Relaxed structures: Ba2ScRuO6

In Ba2ScRuO6, every Ba atom was replaced by Ca or Sr. Each began in the structure of Ba2ScRuO6, and the atoms and the lattice relaxed within its symmetry.

Ba2ScRuO6 (Fm-3m), spin-polarized, not the ground state, relaxed in rMS-RPBEl (VASP):
{"group": "Fm-3m", "cell": {"a": 8.219}, "sites": [["Ba", "8c", 0.25, 0.25, 0.25], ["O", "24e", 0, 0, 0.259], ["Ru", "4b", 0, 0, 0.5], ["Sc", "4a", 0, 0, 0]]}

Ca2ScRuO6 (Fm-3m), spin-polarized, not the ground state, unstable to distortion according to a learned potential, relaxed in rMS-RPBEl (VASP):
{"group": "Fm-3m", "cell": {"a": 7.987}, "sites": [["Ca", "8c", 0.25, 0.25, 0.25], ["O", "24e", 0, 0, 0.2576], ["Ru", "4b", 0, 0, 0.5], ["Sc", "4a", 0, 0, 0]]}

Sr2ScRuO6 (Fm-3m), spin-polarized, not the ground state, unstable to distortion according to a learned potential, relaxed in rMS-RPBEl (VASP):
{"group": "Fm-3m", "cell": {"a": 8.086}, "sites": [["O", "24e", 0, 0, 0.2581], ["Ru", "4b", 0, 0, 0.5], ["Sc", "4a", 0, 0, 0], ["Sr", "8c", 0.25, 0.25, 0.25]]}

Sr2ScRuO6 (Fm-3m), held on the lattice of Ba2ScRuO6, spin-polarized, relaxed in rMS-RPBEl (VASP):
{"group": "Fm-3m", "cell": {"a": 8.219}, "sites": [["O", "24e", 0, 0, 0.2589], ["Ru", "4b", 0, 0, 0.5], ["Sc", "4a", 0, 0, 0], ["Sr", "8c", 0.25, 0.25, 0.25]]}
